Relaxed structures: TiZnGa

Films of TiZnGa with (11-20) faces were cut to different thicknesses. Each has the bulk's composition, and bare surfaces. The in-plane lattice was held at the bulk's, and all atoms relaxed.

The (11-20) surface of TiZnGa (P63/mmc), 4.2 Å film, relaxed in r2SCAN (VASP):
12
Lattice="5.9061 0 0 0 7.2829 0 0 0 15.0902" pbc="T T F"
Zn 4.43 1.366 6.232
Zn 1.477 5.917 6.232
Ga 1.477 1.481 6.285
Ga 4.43 5.801 6.285
Ti 0 3.641 7.004
Ti 2.953 3.641 7.004
Ti 0 0 8.086
Ti 2.953 0 8.086
Ga 4.43 2.16 8.805
Ga 1.477 5.123 8.805
Zn 1.477 2.276 8.859
Zn 4.43 5.007 8.859

The (11-20) surface of TiZnGa (P63/mmc), 4.2 Å film, relaxed in PBEsol (VASP):
12
Lattice="5.8592 0 0 0 7.2474 0 0 0 15.0902" pbc="T T F"
Zn 4.394 1.355 6.234
Zn 1.465 5.892 6.234
Ga 1.465 1.47 6.282
Ga 4.394 5.777 6.282
Ti 0 3.624 7.015
Ti 2.93 3.624 7.015
Ti 0 0 8.076
Ti 2.93 0 8.076
Ga 4.394 2.153 8.808
Ga 1.465 5.094 8.808
Zn 1.465 2.269 8.856
Zn 4.394 4.979 8.856

The (11-20) surface of TiZnGa (P63/mmc), 6.3 Å film, relaxed in r2SCAN (VASP):
18
Lattice="5.9061 0 0 0 7.2829 0 0 0 17.1805" pbc="T T F"
Ga 1.477 1.328 6.34
Zn 4.43 1.261 6.311
Zn 1.477 6.022 6.311
Ga 4.43 5.955 6.34
Ti 0 3.641 6.616
Ti 2.953 3.641 6.616
Ti 0 0 8.59
Ti 2.953 0 8.59
Zn 1.477 2.391 8.59
Ga 4.43 2.377 8.59
Ga 1.477 4.906 8.59
Zn 4.43 4.892 8.59
Ti 0 3.641 10.564
Ti 2.953 3.641 10.564
Ga 1.477 1.328 10.84
Ga 4.43 5.955 10.84
Zn 4.43 1.261 10.869
Zn 1.477 6.022 10.869

The (11-20) surface of TiZnGa (P63/mmc), 6.3 Å film, relaxed in PBEsol (VASP):
18
Lattice="5.8592 0 0 0 7.2474 0 0 0 17.1805" pbc="T T F"
Ga 1.465 1.319 6.339
Zn 4.394 1.253 6.331
Ga 4.394 5.928 6.339
Zn 1.465 5.994 6.331
Ti 0 3.624 6.635
Ti 2.93 3.624 6.635
Ti 0 0 8.59
Ti 2.93 0 8.59
Zn 1.465 2.371 8.59
Ga 4.394 2.369 8.59
Ga 1.465 4.878 8.59
Zn 4.394 4.876 8.59
Ti 0 3.624 10.545
Ti 2.93 3.624 10.545
Ga 1.465 1.319 10.842
Zn 4.394 1.253 10.85
Ga 4.394 5.928 10.842
Zn 1.465 5.994 10.85

The (11-20) surface of TiZnGa (P63/mmc), 8.4 Å film, relaxed in r2SCAN (VASP):
24
Lattice="5.9061 0 0 0 7.2829 0 0 0 19.2707" pbc="T T F"
Zn 4.43 1.304 6.259
Ga 1.477 1.353 6.34
Ga 4.43 5.93 6.34
Zn 1.477 5.978 6.259
Ti 0 3.641 6.63
Ti 2.953 3.641 6.63
Ti 0 0 8.419
Ti 2.953 0 8.419
Zn 1.477 2.421 8.621
Ga 4.43 2.415 8.581
Ga 1.477 4.868 8.581
Zn 4.43 4.862 8.621
Zn 4.43 1.221 10.649
Zn 1.477 6.062 10.649
Ga 1.477 1.226 10.689
Ga 4.43 6.057 10.689
Ti 0 3.641 10.852
Ti 2.953 3.641 10.852
Ti 0 0 12.64
Ti 2.953 0 12.64
Ga 4.43 2.288 12.931
Ga 1.477 4.995 12.931
Zn 1.477 2.337 13.012
Zn 4.43 4.946 13.012

The (11-20) surface of TiZnGa (P63/mmc), 8.4 Å film, relaxed in PBEsol (VASP):
24
Lattice="5.8592 0 0 0 7.2474 0 0 0 19.2707" pbc="T T F"
Ga 1.465 1.345 6.349
Zn 4.394 1.286 6.299
Ga 4.394 5.902 6.349
Zn 1.465 5.961 6.299
Ti 0 3.624 6.647
Ti 2.93 3.624 6.647
Ti 0 0 8.444
Ti 2.93 0 8.444
Zn 1.465 2.41 8.62
Ga 4.394 2.403 8.588
Ga 1.465 4.845 8.588
Zn 4.394 4.838 8.62
Ga 1.465 1.221 10.682
Zn 4.394 1.214 10.651
Zn 1.465 6.033 10.651
Ga 4.394 6.026 10.682
Ti 0 3.624 10.827
Ti 2.93 3.624 10.827
Ti 0 0 12.623
Ti 2.93 0 12.623
Ga 4.394 2.279 12.921
Ga 1.465 4.969 12.921
Zn 1.465 2.338 12.972
Zn 4.394 4.91 12.972
